Monoclinic Ta3NbCr2N6 from first principles

Ta3NbCr2N6 was derived from Ta3NbMo2N6 (Pm; itself made from TaN by substitution) by replacing Mo by Cr.

How was it computed?
The geometry is from PBE (VASP, 520 eV cutoff) under symmetry constraints. Single-point runs followed with LAK (VASP). Values from the machine-learned potential SevenNet-0 follow a separate relaxation.

Computing times, on virtual CPUs of a shared server
Method | k-points | One run
PBE (VASP) | 6×11×4 | 3.5 min on 8 CPUs
LAK (VASP) | 6×11×4 | 7.9 min on 16 CPUs
SevenNet-0 | n/a | under 1 s on 1 CPU
One run is the wall time to compute the 12-atom cell from scratch, at fixed geometry with those k-points, plus any analysis of its bands, orbitals and charges, which differs between methods.

The spins were started parallel, and another order may lie lower.

What does the calculation predict?
Property | Method and value
Formation energy (eV/atom) | PBE gives −0.787, SevenNet-0 gives −0.653
Spin moment per atom (μB) | PBE gives 0.21, LAK gives 0.23
Volume per atom (Å³) | PBE gives 10.78, SevenNet-0 gives 11.08
Bulk modulus (GPa) | SevenNet-0 gives 250

It has no band gap in PBE.

What is known of its stability?
At 0 K, SevenNet-0 finds no imaginary vibration in a supercell of 48 atoms.

Where are the atoms?
{"space_group": "Pm (No. 6)", "abc_angstrom": [5.111, 2.858, 8.852], "angles": [90, 90, 90], "sites": [["N", "1a", 0.1922, 0, 0.2004], ["N", "1a", 0.6014, 0, 0.9961], ["N", "1a", 0.2044, 0, 0.8035], ["N", "1a", 0.6937, 0, 0.7005], ["N", "1a", 0.1042, 0, 0.4962], ["N", "1a", 0.704, 0, 0.3033], ["Nb", "1a", 0.9988, 0, 0], ["Cr", "1b", 0.4996, 0.5, 0.8331], ["Cr", "1b", 0.0005, 0.5, 0.3333], ["Ta", "1b", 0.4991, 0.5, 0.1666], ["Ta", "1a", 0.501, 0, 0.5001], ["Ta", "1b", 0.001, 0.5, 0.6669]]}